Relaxed structures: BaSrZr2O6

Shear strain was applied to BaSrZr2O6 between [100] and [001]. The strain is the decrease of the right angle between them, in hundredths of a radian. Only the atoms relaxed in the strained cells.

BaSrZr2O6 (P4/mmm), +2.25% shear strain between [100] and [001], relaxed in PBEsol (Quantum ESPRESSO):
{"group": "P2/m", "cell": {"a": 4.158, "b": 4.157, "c": 8.314, "beta": 91.29}, "sites": [["Ba", "1a", 0, 0, 0], ["O", "1e", 0.5, 0.5, 0], ["O", "1h", 0.5, 0.5, 0.5], ["O", "2m", 0.4938, 0, 0.7433], ["O", "2n", 0.002, 0.5, 0.2565], ["Sr", "1c", 0, 0, 0.5], ["Zr", "2n", 0.4982, 0.5, 0.7469]]}

BaSrZr2O6 (P4/mmm), +4.5% shear strain between [100] and [001], relaxed in PBEsol (Quantum ESPRESSO):
{"group": "P2/m", "cell": {"a": 4.158, "b": 4.157, "c": 8.316, "beta": 92.58}, "sites": [["Ba", "1a", 0, 0, 0], ["O", "1e", 0.5, 0.5, 0], ["O", "1h", 0.5, 0.5, 0.5], ["O", "2m", 0.4882, 0, 0.7432], ["O", "2n", 0.0038, 0.5, 0.2561], ["Sr", "1c", 0, 0, 0.5], ["Zr", "2n", 0.4965, 0.5, 0.7469]]}

BaSrZr2O6 (P4/mmm), +6.75% shear strain between [100] and [001], relaxed in PBEsol (Quantum ESPRESSO):
{"group": "P2/m", "cell": {"a": 4.16, "b": 4.157, "c": 8.318, "beta": 93.87}, "sites": [["Ba", "1a", 0, 0, 0], ["O", "1e", 0.5, 0.5, 0], ["O", "1h", 0.5, 0.5, 0.5], ["O", "2m", 0.4834, 0, 0.743], ["O", "2n", 0.0053, 0.5, 0.2556], ["Sr", "1c", 0, 0, 0.5], ["Zr", "2n", 0.495, 0.5, 0.7469]]}
